Relaxed structures: C8H14O6S2

In C8H14O6S2, every S atom was replaced by Se or Te. Each began in the structure of C8H14O6S2, and the atoms and the lattice relaxed within its symmetry.

C8H14O6S2 (P-1), relaxed in HSE06+D3 (VASP):
{"group": "P-1", "cell": {"a": 6.303, "b": 6.488, "c": 7.61, "alpha": 89.38, "beta": 80.48, "gamma": 63.64}, "sites": [["C", "2i", 0.0885, 0.0398, 0.9516], ["C", "2i", 0.154, 0.1768, 0.0704], ["C", "2i", 0.3591, 0.7571, 0.4645], ["C", "2i", 0.3729, 0.3436, 0.5401], ["H", "2i", 0.0188, 0.1448, 0.8424], ["H", "2i", 0.2527, 0.819, 0.5983], ["H", "2i", 0.2561, 0.8919, 0.8909], ["H", "2i", 0.2692, 0.4224, 0.6717], ["H", "2i", 0.3008, 0.8993, 0.3773], ["H", "2i", 0.3228, 0.2116, 0.503], ["H", "2i", 0.3303, 0.3537, 0.0664], ["O", "2i", 0.0989, 0.1966, 0.2334], ["O", "2i", 0.281, 0.2722, 0.9809], ["O", "2i", 0.4238, 0.4592, 0.2062], ["S", "2i", 0.2643, 0.559, 0.3843]]}

C8H14O6S2 (P-1), relaxed in rVV10 (our DFT code):
{"group": "P-1", "cell": {"a": 6.28, "b": 6.476, "c": 7.617, "alpha": 89.05, "beta": 80.1, "gamma": 62.97}, "sites": [["C", "2i", 0.0886, 0.0407, 0.9501], ["C", "2i", 0.1541, 0.1804, 0.0678], ["C", "2i", 0.3526, 0.7649, 0.4679], ["C", "2i", 0.3744, 0.3382, 0.5409], ["H", "2i", 0.0148, 0.1474, 0.8407], ["H", "2i", 0.2464, 0.8224, 0.6039], ["H", "2i", 0.2596, 0.8906, 0.8875], ["H", "2i", 0.2705, 0.4182, 0.674], ["H", "2i", 0.2898, 0.911, 0.382], ["H", "2i", 0.3238, 0.2057, 0.5038], ["H", "2i", 0.3331, 0.3581, 0.0601], ["O", "2i", 0.0979, 0.2038, 0.2325], ["O", "2i", 0.284, 0.275, 0.9739], ["O", "2i", 0.4291, 0.4631, 0.201], ["S", "2i", 0.2585, 0.5623, 0.383]]}

C8H14O6S2 (P-1), relaxed in r2SCAN+D3(BJ) (our DFT code):
{"group": "P-1", "cell": {"a": 6.225, "b": 6.464, "c": 7.597, "alpha": 89.42, "beta": 80.76, "gamma": 63.4}, "sites": [["C", "2i", 0.0885, 0.0406, 0.951], ["C", "2i", 0.154, 0.1806, 0.069], ["C", "2i", 0.3521, 0.7611, 0.4685], ["C", "2i", 0.3751, 0.3394, 0.5401], ["H", "2i", 0.0157, 0.1452, 0.8413], ["H", "2i", 0.2483, 0.8178, 0.6038], ["H", "2i", 0.2587, 0.8924, 0.89], ["H", "2i", 0.2733, 0.4184, 0.6724], ["H", "2i", 0.2887, 0.9061, 0.3834], ["H", "2i", 0.3243, 0.2067, 0.5038], ["H", "2i", 0.3319, 0.3569, 0.0639], ["O", "2i", 0.0973, 0.2045, 0.2319], ["O", "2i", 0.2838, 0.2739, 0.9775], ["O", "2i", 0.4258, 0.4628, 0.205], ["S", "2i", 0.2591, 0.5593, 0.3842]]}

C8H14O6S2 (P-1), relaxed in r2SCAN+D3(BJ)-ATM (our DFT code):
{"group": "P-1", "cell": {"a": 6.252, "b": 6.486, "c": 7.617, "alpha": 89.46, "beta": 80.76, "gamma": 63.61}, "sites": [["C", "2i", 0.0883, 0.0406, 0.9515], ["C", "2i", 0.1533, 0.1799, 0.07], ["C", "2i", 0.3544, 0.7596, 0.4678], ["C", "2i", 0.3742, 0.3409, 0.5413], ["H", "2i", 0.0167, 0.1449, 0.8421], ["H", "2i", 0.2517, 0.8166, 0.6028], ["H", "2i", 0.2575, 0.8935, 0.8909], ["H", "2i", 0.2737, 0.4206, 0.6731], ["H", "2i", 0.2918, 0.9036, 0.3827], ["H", "2i", 0.3224, 0.209, 0.5061], ["H", "2i", 0.3308, 0.3556, 0.066], ["O", "2i", 0.0965, 0.203, 0.2325], ["O", "2i", 0.2828, 0.2733, 0.9795], ["O", "2i", 0.4257, 0.4611, 0.2063], ["S", "2i", 0.2601, 0.5587, 0.3848]]}

C8H14O6S2 (P-1), relaxed in PBEsol+D3 (SIESTA):
{"group": "P-1", "cell": {"a": 6.144, "b": 6.33, "c": 7.425, "alpha": 89.58, "beta": 81.26, "gamma": 61.84}, "sites": [["C", "2i", 0.0884, 0.0413, 0.9485], ["C", "2i", 0.1561, 0.187, 0.0682], ["C", "2i", 0.3336, 0.7724, 0.4719], ["C", "2i", 0.3846, 0.3278, 0.5413], ["H", "2i", 0.0054, 0.1547, 0.8342], ["H", "2i", 0.2264, 0.8282, 0.6158], ["H", "2i", 0.255, 0.9288, 0.3831], ["H", "2i", 0.2697, 0.8819, 0.8823], ["H", "2i", 0.2791, 0.4087, 0.6829], ["H", "2i", 0.3356, 0.3712, 0.0711], ["H", "2i", 0.3369, 0.1855, 0.5011], ["O", "2i", 0.1008, 0.2096, 0.2392], ["O", "2i", 0.2821, 0.2854, 0.9753], ["O", "2i", 0.4274, 0.4633, 0.1983], ["S", "2i", 0.2492, 0.5591, 0.3859]]}

C8H14O6Se2 (P-1), relaxed in rVV10 (our DFT code):
{"group": "P-1", "cell": {"a": 6.428, "b": 6.741, "c": 7.162, "alpha": 89.43, "beta": 89.06, "gamma": 63.77}, "sites": [["C", "2i", 0.0961, 0.2289, 0.5061], ["C", "2i", 0.1163, 0.9941, 0.0288], ["C", "2i", 0.269, 0.3158, 0.5512], ["C", "2i", 0.3213, 0.8229, 0.9223], ["H", "2i", 0.0706, 0.2216, 0.3559], ["H", "2i", 0.1168, 0.156, 0.0046], ["H", "2i", 0.144, 0.0669, 0.572], ["H", "2i", 0.1455, 0.9585, 0.1784], ["H", "2i", 0.2604, 0.3694, 0.6964], ["H", "2i", 0.3451, 0.369, 0.0659], ["H", "2i", 0.4466, 0.1955, 0.5156], ["O", "2i", 0.1412, 0.5108, 0.1811], ["O", "2i", 0.3102, 0.771, 0.7579], ["O", "2i", 0.4846, 0.2608, 0.9806], ["Se", "2i", 0.2206, 0.5783, 0.391]]}

C8H14O6Se2 (P-1), relaxed in r2SCAN+D3(BJ) (our DFT code):
{"group": "P-1", "cell": {"a": 6.407, "b": 6.652, "c": 7.112, "alpha": 88.61, "beta": 87.31, "gamma": 64.97}, "sites": [["C", "2i", 0.0884, 0.2324, 0.5107], ["C", "2i", 0.1149, 0.9945, 0.0281], ["C", "2i", 0.2603, 0.3222, 0.5532], ["C", "2i", 0.3177, 0.8221, 0.9223], ["H", "2i", 0.0697, 0.2211, 0.3605], ["H", "2i", 0.1212, 0.155, 0.0021], ["H", "2i", 0.1329, 0.0715, 0.5789], ["H", "2i", 0.139, 0.9614, 0.178], ["H", "2i", 0.2463, 0.3792, 0.6975], ["H", "2i", 0.3568, 0.3653, 0.068], ["H", "2i", 0.4361, 0.2014, 0.5208], ["O", "2i", 0.1549, 0.5053, 0.1838], ["O", "2i", 0.3087, 0.7662, 0.7603], ["O", "2i", 0.4937, 0.2575, 0.9828], ["Se", "2i", 0.2235, 0.5773, 0.3901]]}

C8H14O6Se2 (P-1), relaxed in r2SCAN+D3(BJ)-ATM (our DFT code):
{"group": "P-1", "cell": {"a": 6.433, "b": 6.7, "c": 7.12, "alpha": 88.5, "beta": 87.15, "gamma": 64.88}, "sites": [["C", "2i", 0.089, 0.234, 0.5103], ["C", "2i", 0.1148, 0.9943, 0.0272], ["C", "2i", 0.2594, 0.3235, 0.5536], ["C", "2i", 0.3165, 0.8222, 0.9213], ["H", "2i", 0.0714, 0.2233, 0.3601], ["H", "2i", 0.121, 0.1535, 0.9996], ["H", "2i", 0.1335, 0.0737, 0.5778], ["H", "2i", 0.1391, 0.9625, 0.1771], ["H", "2i", 0.2442, 0.3801, 0.6979], ["H", "2i", 0.359, 0.365, 0.0693], ["H", "2i", 0.4351, 0.2039, 0.5216], ["O", "2i", 0.1563, 0.506, 0.1845], ["O", "2i", 0.307, 0.7666, 0.7599], ["O", "2i", 0.4952, 0.2572, 0.9843], ["Se", "2i", 0.2228, 0.5776, 0.3909]]}

C8H14O6Se2 (P-1), relaxed in PBEsol+D3 (SIESTA):
{"group": "P-1", "cell": {"a": 6.24, "b": 6.608, "c": 6.991, "alpha": 91.0, "beta": 90.21, "gamma": 116.97}, "sites": [["C", "2i", 0.0991, 0.7775, 0.5108], ["C", "2i", 0.1215, 0.0084, 0.0295], ["C", "2i", 0.2811, 0.6916, 0.5518], ["C", "2i", 0.3332, 0.1873, 0.9235], ["H", "2i", 0.065, 0.7854, 0.3535], ["H", "2i", 0.1228, 0.8395, 0.0012], ["H", "2i", 0.1522, 0.9466, 0.5871], ["H", "2i", 0.1568, 0.0453, 0.1874], ["H", "2i", 0.2879, 0.6425, 0.7046], ["H", "2i", 0.3072, 0.6055, 0.0755], ["H", "2i", 0.4659, 0.8175, 0.5061], ["O", "2i", 0.1224, 0.49, 0.1752], ["O", "2i", 0.3142, 0.2345, 0.7516], ["O", "2i", 0.4652, 0.7207, 0.9785], ["Se", "2i", 0.2234, 0.4223, 0.3896]]}

C8H14O6Te2 (P-1), relaxed in rVV10 (our DFT code):
{"group": "P-1", "cell": {"a": 6.636, "b": 6.866, "c": 7.267, "alpha": 117.91, "beta": 97.88, "gamma": 94.36}, "sites": [["C", "2i", 0.0441, 0.0096, 0.9133], ["C", "2i", 0.0526, 0.1711, 0.3124], ["C", "2i", 0.4026, 0.6499, 0.2377], ["C", "2i", 0.4772, 0.7852, 0.1377], ["H", "2i", 0.028, 0.1725, 0.9219], ["H", "2i", 0.0593, 0.3685, 0.6617], ["H", "2i", 0.2099, 0.0047, 0.9368], ["H", "2i", 0.2451, 0.5587, 0.1659], ["H", "2i", 0.3565, 0.156, 0.8115], ["H", "2i", 0.3976, 0.9311, 0.1813], ["H", "2i", 0.4129, 0.7556, 0.409], ["O", "2i", 0.0663, 0.7782, 0.5537], ["O", "2i", 0.1517, 0.4649, 0.8134], ["O", "2i", 0.2427, 0.2565, 0.3567], ["Te", "2i", 0.4064, 0.6021, 0.7861]]}

C8H14O6Te2 (P-1), relaxed in r2SCAN+D3(BJ) (our DFT code):
{"group": "P-1", "cell": {"a": 6.698, "b": 6.837, "c": 7.103, "alpha": 62.86, "beta": 76.14, "gamma": 84.98}, "sites": [["C", "2i", 0.0474, 0.142, 0.6836], ["C", "2i", 0.0475, 0.9067, 0.0829], ["C", "2i", 0.4136, 0.5948, 0.7578], ["C", "2i", 0.481, 0.3592, 0.8523], ["H", "2i", 0.0358, 0.7543, 0.0703], ["H", "2i", 0.055, 0.2903, 0.3404], ["H", "2i", 0.2112, 0.9405, 0.0513], ["H", "2i", 0.2557, 0.6155, 0.8307], ["H", "2i", 0.3549, 0.6545, 0.2046], ["H", "2i", 0.3987, 0.2643, 0.8041], ["H", "2i", 0.43, 0.663, 0.583], ["O", "2i", 0.0712, 0.7762, 0.4462], ["O", "2i", 0.1526, 0.345, 0.1856], ["O", "2i", 0.2352, 0.1049, 0.6306], ["Te", "2i", 0.4033, 0.1901, 0.2048]]}

C8H14O6Te2 (P-1), relaxed in r2SCAN+D3(BJ)-ATM (our DFT code):
{"group": "P-1", "cell": {"a": 6.717, "b": 6.868, "c": 7.141, "alpha": 62.68, "beta": 75.97, "gamma": 84.9}, "sites": [["C", "2i", 0.0475, 0.9072, 0.0828], ["C", "2i", 0.0477, 0.1416, 0.6844], ["C", "2i", 0.4137, 0.5943, 0.7592], ["C", "2i", 0.4802, 0.359, 0.8545], ["H", "2i", 0.0362, 0.7551, 0.0709], ["H", "2i", 0.0553, 0.2903, 0.3425], ["H", "2i", 0.2108, 0.9413, 0.051], ["H", "2i", 0.2563, 0.6155, 0.8321], ["H", "2i", 0.3561, 0.6553, 0.2022], ["H", "2i", 0.3977, 0.2644, 0.8073], ["H", "2i", 0.43, 0.6618, 0.5851], ["O", "2i", 0.0706, 0.7769, 0.4447], ["O", "2i", 0.1527, 0.3456, 0.1878], ["O", "2i", 0.2351, 0.105, 0.6314], ["Te", "2i", 0.4026, 0.1909, 0.206]]}

C8H14O6Se2 (P-1), held on the lattice of C8H14O6S2, relaxed in HSE06+D3 (VASP):
{"group": "P-1", "cell": {"a": 6.301, "b": 6.49, "c": 7.61, "alpha": 89.43, "beta": 80.64, "gamma": 63.52}, "sites": [["C", "2i", 0.0923, 0.0367, 0.9549], ["C", "2i", 0.1511, 0.1789, 0.0748], ["C", "2i", 0.3486, 0.7753, 0.4734], ["C", "2i", 0.382, 0.3253, 0.5581], ["H", "2i", 0.0327, 0.1368, 0.8411], ["H", "2i", 0.262, 0.8858, 0.9019], ["H", "2i", 0.2644, 0.8243, 0.6131], ["H", "2i", 0.2717, 0.9221, 0.3929], ["H", "2i", 0.2988, 0.4031, 0.6933], ["H", "2i", 0.3244, 0.1954, 0.5308], ["H", "2i", 0.3309, 0.3557, 0.0761], ["O", "2i", 0.0889, 0.2024, 0.2381], ["O", "2i", 0.2791, 0.2724, 0.9882], ["O", "2i", 0.4227, 0.4548, 0.2002], ["Se", "2i", 0.2362, 0.5628, 0.3971]]}

C8H14O6Se2 (P-1), held on the lattice of C8H14O6S2, relaxed in rVV10 (our DFT code):
{"group": "P-1", "cell": {"a": 6.28, "b": 6.475, "c": 7.618, "alpha": 89.03, "beta": 80.07, "gamma": 62.96}, "sites": [["C", "2i", 0.0926, 0.0377, 0.9532], ["C", "2i", 0.1522, 0.1819, 0.0719], ["C", "2i", 0.3437, 0.7833, 0.476], ["C", "2i", 0.3831, 0.32, 0.5599], ["H", "2i", 0.0286, 0.14, 0.8396], ["H", "2i", 0.2594, 0.8276, 0.6174], ["H", "2i", 0.2631, 0.9336, 0.3967], ["H", "2i", 0.2653, 0.8848, 0.8974], ["H", "2i", 0.2994, 0.4015, 0.6955], ["H", "2i", 0.3234, 0.1902, 0.5346], ["H", "2i", 0.3362, 0.3586, 0.0687], ["O", "2i", 0.0885, 0.2089, 0.237], ["O", "2i", 0.2841, 0.2737, 0.9807], ["O", "2i", 0.4299, 0.4585, 0.1942], ["Se", "2i", 0.231, 0.5655, 0.3944]]}

C8H14O6Se2 (P-1), held on the lattice of C8H14O6S2, relaxed in r2SCAN+D3(BJ) (our DFT code):
{"group": "P-1", "cell": {"a": 6.228, "b": 6.459, "c": 7.6, "alpha": 89.4, "beta": 80.68, "gamma": 63.42}, "sites": [["C", "2i", 0.0925, 0.0376, 0.954], ["C", "2i", 0.1525, 0.1818, 0.0728], ["C", "2i", 0.3436, 0.7783, 0.4764], ["C", "2i", 0.3836, 0.3216, 0.557], ["H", "2i", 0.0299, 0.1378, 0.8402], ["H", "2i", 0.2599, 0.8228, 0.6168], ["H", "2i", 0.2635, 0.9276, 0.3976], ["H", "2i", 0.2643, 0.8864, 0.8999], ["H", "2i", 0.3003, 0.4013, 0.692], ["H", "2i", 0.3258, 0.1906, 0.5308], ["H", "2i", 0.3351, 0.3577, 0.072], ["O", "2i", 0.0891, 0.2089, 0.2361], ["O", "2i", 0.2839, 0.2731, 0.9838], ["O", "2i", 0.4271, 0.4581, 0.1984], ["Se", "2i", 0.2335, 0.562, 0.3944]]}

C8H14O6Se2 (P-1), held on the lattice of C8H14O6S2, relaxed in r2SCAN+D3(BJ)-ATM (our DFT code):
{"group": "P-1", "cell": {"a": 6.252, "b": 6.485, "c": 7.62, "alpha": 89.45, "beta": 80.75, "gamma": 63.59}, "sites": [["C", "2i", 0.0923, 0.0376, 0.9545], ["C", "2i", 0.1517, 0.1811, 0.0738], ["C", "2i", 0.3455, 0.7767, 0.4759], ["C", "2i", 0.3831, 0.3231, 0.5581], ["H", "2i", 0.0307, 0.1372, 0.8409], ["H", "2i", 0.2631, 0.8873, 0.9009], ["H", "2i", 0.2632, 0.8212, 0.616], ["H", "2i", 0.2659, 0.9252, 0.3974], ["H", "2i", 0.3012, 0.403, 0.6925], ["H", "2i", 0.3245, 0.193, 0.5328], ["H", "2i", 0.3335, 0.3564, 0.074], ["O", "2i", 0.0882, 0.2075, 0.2366], ["O", "2i", 0.2826, 0.2725, 0.9857], ["O", "2i", 0.4261, 0.4566, 0.1999], ["Se", "2i", 0.2341, 0.5616, 0.3952]]}
